Relaxed structures: TiTaC2

In TiTaC2, one C atom in 14 was replaced by B or P. All runs used one cell of 28 atoms, in which the atoms and the lattice relaxed.

B substituting for C in TiTaC2 (R-3m), 1 in 14, relaxed in PBEsol (GPAW):
{"group": "R3", "cell": {"a": 8.216, "c": 15.153}, "sites": [["B", "3a", 0, 0, 0.0386], ["C", "3a", 0, 0, 0.5343], ["C", "9b", 0.0472, 0.8097, 0.7037], ["C", "9b", 0.0482, 0.8097, 0.2008], ["C", "9b", 0.1428, 0.4293, 0.0371], ["C", "9b", 0.1432, 0.4282, 0.5342], ["Ta", "3a", 0, 0, 0.2855], ["Ta", "9b", 0.0478, 0.8078, 0.9517], ["Ta", "9b", 0.1429, 0.4286, 0.2858], ["Ti", "3a", 0, 0, 0.7853], ["Ti", "9b", 0.0472, 0.8095, 0.4521], ["Ti", "9b", 0.139, 0.4238, 0.7867]]}

P substituting for C in TiTaC2 (R-3m), 1 in 14, relaxed in PBEsol (GPAW):
{"group": "R3", "cell": {"a": 8.286, "c": 15.287}, "sites": [["C", "3a", 0, 0, 0.4654], ["C", "9b", 0.0456, 0.2361, 0.6299], ["C", "9b", 0.0518, 0.238, 0.1312], ["C", "9b", 0.1431, 0.7131, 0.9636], ["C", "9b", 0.1461, 0.7182, 0.4669], ["P", "3a", 0, 0, 0.957], ["Ta", "3a", 0, 0, 0.7139], ["Ta", "9b", 0.0458, 0.2367, 0.3805], ["Ta", "9b", 0.1308, 0.7151, 0.7191], ["Ti", "3a", 0, 0, 0.2153], ["Ti", "9b", 0.0485, 0.2576, 0.8764], ["Ti", "9b", 0.1423, 0.712, 0.2151]]}
